Trigonal CdSnNP from first principles

This crystal was derived from MnSnNSb (P3m1; itself made from GaN by substitution) by replacing Sb by P, then replacing Mn by Cd.

PBEsol: plane-wave DFT (VASP), gave the structure
PET-OMat-S: machine-learned potential, relaxed for itself
LAK: meta-GGA DFT (VASP), at the PBEsol geometry

Computing times, on virtual CPUs of a shared server
Method | k-points | One run
PBEsol (VASP) | 13×13×6 | 88 s on 2 CPUs
LAK (VASP) | 13×13×6 | 3.9 min on 4 CPUs
PET-OMat-S | n/a | under 1 s on 1 CPU
One run is the wall time to compute the 4-atom cell from scratch, at fixed geometry with those k-points, plus any analysis of its bands, orbitals and charges, which differs between methods.

The density of states is a broadened average over interpolated bands, and can be 20% or more from the value at the Fermi level itself. The formation energy's elemental references include orthorhombic P.

The crystal is trigonal (P3m1). Its primitive cell in JSON:
{"lattice_angstrom": [[3.2406, 0.0, -1.871], [-3.2406, 0.0, -1.871], [0.0, 6.5463, 0.0]], "species": ["N", "Cd", "Sn", "P"], "fractional": [[0.6667, 0.3333, 0.382], [0.6667, 0.3333, 0.0376], [0.0, 0.0, 0.4744], [0.0, 0.0, 0.856]]}

Property | Method and value
Formation energy (eV/atom) | PBEsol gives 0.318, PET-OMat-S gives 0.318
Volume per atom (Å³) | PBEsol gives 19.85, PET-OMat-S gives 20.81
Density of states within 0.4 eV of E_F (states/eV per atom) | PBEsol gives 0.46, LAK gives 0.38

It has no band gap in PBEsol.

At 0 K, PET-OMat-S finds almost no stiffness against one strain. In PBEsol it is unstable against its elements.